Crystal record: MnFeSb (P4/nmm)

MnFeSb was modelled from MnFeAs (P4/nmm) by replacing As by Sb.

How was it computed?
We optimised the atoms and lattice with plane-wave PBE in VASP, keeping the symmetry. We then ran revTPSS (VASP) on the result. For comparison we relaxed it with the machine-learned potential PET-OMat-S.

Computing times, on virtual CPUs of a shared server
Method | k-points | One run
PBE (VASP) | 9×9×3 | 3.8 min on 8 CPUs
revTPSS (VASP) | 9×9×3 | 30 min on 4 CPUs
PET-OMat-S | n/a | under 1 s on 1 CPU
One run is the wall time to compute the 12-atom cell from scratch, at fixed geometry with those k-points, plus any analysis of its bands, orbitals and charges, which differs between methods.

The density of states is a broadened average over interpolated bands, and can be 20% or more from the value at the Fermi level itself. The formation energy's elemental references include antiferromagnetic fcc Mn. Bulk MnFeSb was computed with one antiparallel order, which can lower its symmetry. At its relaxed geometry under PBE, the parallel order ends within 15 meV per magnetic atom, so the true order is left open.

Where are the atoms?
The crystal is tetragonal (P4/nmm). Its 12-atom cell in fractional coordinates:
a, b, c = 4.011, 4.011, 12.06 Å; α, β, γ = 90°, 90°, 90°
Mn 0.5 0 0.1318
Mn 0 0.5 0.3682
Mn 0.5 0 0.6318
Mn 0 0.5 0.8682
Fe 0.5 0.5 0
Fe 0 0 0
Fe 0.5 0.5 0.5
Fe 0 0 0.5
Sb 0.5 0 0.3634
Sb 0 0.5 0.1366
Sb 0.5 0 0.8634
Sb 0 0.5 0.6366

What does the calculation predict?
Formation energy (eV/atom): PBE gives 0.045, PET-OMat-S gives 0.031
Volume per atom (Å³): PBE gives 16.17, PET-OMat-S gives 16.18
Bulk modulus (GPa): PET-OMat-S gives 86
Density of states within 0.4 eV of E_F (states/eV per atom): PBE gives 0.83, revTPSS gives 0.76

It has no band gap in PBE, and the states at the Fermi level are mainly Fe d and Mn d. Local-orbital PBE in the program CP2K has no result, as it didn't converge within the allowed steps.

What is known of its stability?
At 0 K, PET-OMat-S finds no imaginary vibration in a supercell of 48 atoms. In PBE it is unstable against its elements.